Orthorhombic Ru6CoRhAl8 from first principles

This crystal was derived from Ru3CoAl4 (I4/mmm) by replacing 50% of the Co by Rh in an ordered pattern.

Method
We optimised the atoms and lattice with plane-wave r2SCAN in VASP, keeping the symmetry. For comparison we relaxed it with PBEsol (VASP) and the machine-learned potential PET-OMat-S.

Computing times, on virtual CPUs of a shared Intel Xeon server
Method | k-points | One run
r2SCAN (VASP) | 6×5×6 | not given
r2SCAN (GPAW) | 6×5×6 | 9.8 min on 8 CPUs
PBEsol (VASP) | 6×5×6 | not given
PET-OMat-S | n/a | under 1 s on 1 CPU
One run is the wall time to compute the 16-atom cell from scratch, at fixed geometry with those k-points, plus any analysis of its bands, orbitals and charges, which differs between methods.

The properties listed below are for a state with no moment on Co. The density of states is a broadened average over interpolated bands, and can be 20% or more from the value at the Fermi level itself.

Properties
Formation energy (eV/atom): r2SCAN gives −0.778, PBEsol gives −0.701, PET-OMat-S gives −0.690
Volume per atom (Å³): r2SCAN gives 13.02, PBEsol gives 12.95, PET-OMat-S gives 13.33
Bulk modulus (GPa): PET-OMat-S gives 191
Density of states within 0.4 eV of E_F (states/eV per atom): r2SCAN gives 0.58, PBEsol gives 0.65

It has no band gap in r2SCAN, and the states at the Fermi level are mainly Ru d. With 7×7×7 k-points in place of 6×5×6, r2SCAN gives a density of states within 0.4 eV of E_F of 0.64 states/eV per atom.

Stability
At 0 K, PET-OMat-S finds no imaginary vibration at the zone centre.

Structure
{"space_group": "Cmmm (No. 65)", "abc_angstrom": [5.919, 11.901, 5.916], "angles": [90, 90, 90], "sites": [["Al", "16r", 0.2536, 0.1238, 0.2532], ["Rh", "2a", 0, 0, 0], ["Co", "2c", 0, 0.5, 0.5], ["Ru", "2b", 0, 0.5, 0], ["Ru", "2d", 0, 0, 0.5], ["Ru", "4i", 0, 0.2501, 0], ["Ru", "4j", 0, 0.2499, 0.5]]}